Computed properties of Hf2MoGe2 (P4/mbm)

The starting structure is a calculated one from the Alexandria database (agm002980072).

Structure relaxed by r2SCAN in our DFT code. Relaxed separately: PBEsol (our DFT code) and the machine-learned potential PET-OMAD-S.

Computing times, on virtual CPUs of a shared AMD EPYC server
Method | k-points | One run
r2SCAN (our DFT code) | 5×5×8 | 66 s on 1 CPU
r2SCAN (GPAW) | 5×5×8 | not given
PBEsol (our DFT code) | 5×5×8 | 34 s on 1 CPU
r2SCAN+SOC (our DFT code) | 5×5×8 | 80 s on 2 CPUs
HSE06 (our DFT code) | 5×5×8 | 58 s on 8 CPUs
HISS (our DFT code) | 5×5×8 | 65 s on 8 CPUs
PET-OMAD-S | n/a | under 1 s on 1 CPU
One run is the wall time to compute the 10-atom cell from scratch, at fixed geometry with those k-points, plus any analysis of its bands, orbitals and charges, which differs between methods.

The density of states is a broadened average over interpolated bands, and can be 20% or more from the value at the Fermi level itself.

Tetragonal, P4/mbm (No. 127), with a = 6.775 Å, c = 3.782 Å
Ge 4h (0.132, 0.368, 1/2)
Mo 2b (0, 0, 1/2)
Hf 4g (0.327, 0.173, 0)

Formation energy (eV/atom): r2SCAN gives −0.663, PBEsol gives −0.673, PET-OMAD-S gives −0.682
Volume per atom (Å³): r2SCAN gives 17.36, PBEsol gives 17.03, PET-OMAD-S gives 17.02
Bulk modulus (GPa): PBEsol gives 174, PET-OMAD-S gives 162
Density of states at E_F (states/eV per atom): r2SCAN gives 0.26, PBEsol gives 0.28
Shear modulus (GPa): PBEsol gives 95, PET-OMAD-S gives 93
Debye temperature from elasticity (K): PBEsol gives 367, PET-OMAD-S gives 363
Highest phonon at Γ (cm⁻¹): PBEsol gives 285, PET-OMAD-S gives 279

It has no band gap in r2SCAN, and the states at the Fermi level are mainly Mo d and Hf d. It has none in HSE06 or HISS either.

At 0 K, PBEsol finds no imaginary vibration at the zone centre.